Relaxed structures: MoW3Te8

A uniaxial stress strained MoW3Te8 along [100]. Positive strain is tensile. Indices refer to the conventional cell of the ordered crystal (Pm). The atoms and the rest of the lattice relaxed, so that the only stress is the imposed one.

MoW3Te8 (Pm), -1.2% uniaxial strain along [100], relaxed in PBE+D3(BJ) (VASP):
{"group": "Pm", "cell": {"a": 6.209, "b": 3.497, "c": 13.555, "beta": 92.93}, "sites": [["Mo", "1b", 0.3234, 0.5, 0.5079], ["Te", "1a", 0.0622, 0, 0.3936], ["Te", "1a", 0.4373, 0, 0.6542], ["Te", "1a", 0.5855, 0, 0.1064], ["Te", "1a", 0.9048, 0, 0.8445], ["Te", "1b", 0.0928, 0.5, 0.1549], ["Te", "1b", 0.412, 0.5, 0.893], ["Te", "1b", 0.5655, 0.5, 0.3463], ["Te", "1b", 0.9402, 0.5, 0.6068], ["W", "1a", 0.1774, 0, 0.0082], ["W", "1a", 0.6787, 0, 0.4929], ["W", "1b", 0.82, 0.5, 0.9911]]}

MoW3Te8 (Pm), -2.4% uniaxial strain along [100], relaxed in PBE+D3(BJ) (VASP) (doubtful: the cells may differ in a second way, such as a distortion that only some of them made, so their differences needn't come from the stated change):
{"group": "Pm", "cell": {"a": 6.152, "b": 3.501, "c": 13.641, "beta": 93.79}, "sites": [["Mo", "1a", 0.3203, 0, 0.4909], ["Te", "1a", 0.0598, 0, 0.8458], ["Te", "1a", 0.4409, 0, 0.1075], ["Te", "1a", 0.5987, 0, 0.6535], ["Te", "1a", 0.9094, 0, 0.3931], ["Te", "1b", 0.0919, 0.5, 0.6066], ["Te", "1b", 0.403, 0.5, 0.3461], ["Te", "1b", 0.5577, 0.5, 0.8928], ["Te", "1b", 0.9389, 0.5, 0.1546], ["W", "1a", 0.8226, 0, 0.008], ["W", "1b", 0.176, 0.5, 0.9925], ["W", "1b", 0.6807, 0.5, 0.5085]]}

MoW3Te8 (Pm), -3.6% uniaxial strain along [100], relaxed in PBE+D3(BJ) (VASP) (doubtful: the cells may differ in a second way, such as a distortion that only some of them made, so their differences needn't come from the stated change):
{"group": "Pm", "cell": {"a": 6.077, "b": 3.51, "c": 13.728, "beta": 94.14}, "sites": [["Mo", "1a", 0.3196, 0, 0.4907], ["Te", "1a", 0.0594, 0, 0.8463], ["Te", "1a", 0.4418, 0, 0.108], ["Te", "1a", 0.6011, 0, 0.6531], ["Te", "1a", 0.9058, 0, 0.3927], ["Te", "1b", 0.0946, 0.5, 0.6072], ["Te", "1b", 0.3995, 0.5, 0.3466], ["Te", "1b", 0.5577, 0.5, 0.8923], ["Te", "1b", 0.9403, 0.5, 0.154], ["W", "1a", 0.823, 0, 0.0079], ["W", "1b", 0.1767, 0.5, 0.9924], ["W", "1b", 0.6805, 0.5, 0.5089]]}

MoW3Te8 (Pm), -3.6% uniaxial strain along [100], other dimensions held, relaxed in PBE+D3(BJ) (VASP):
{"group": "Pm", "cell": {"a": 6.058, "b": 3.49, "c": 13.469, "beta": 93.41}, "sites": [["Mo", "1b", 0.3234, 0.5, 0.508], ["Te", "1a", 0.0619, 0, 0.3911], ["Te", "1a", 0.4381, 0, 0.6559], ["Te", "1a", 0.5899, 0, 0.1088], ["Te", "1a", 0.9014, 0, 0.8427], ["Te", "1b", 0.096, 0.5, 0.157], ["Te", "1b", 0.4074, 0.5, 0.8908], ["Te", "1b", 0.5645, 0.5, 0.3443], ["Te", "1b", 0.9412, 0.5, 0.6092], ["W", "1a", 0.1781, 0, 0.009], ["W", "1a", 0.679, 0, 0.4926], ["W", "1b", 0.8192, 0.5, 0.9906]]}
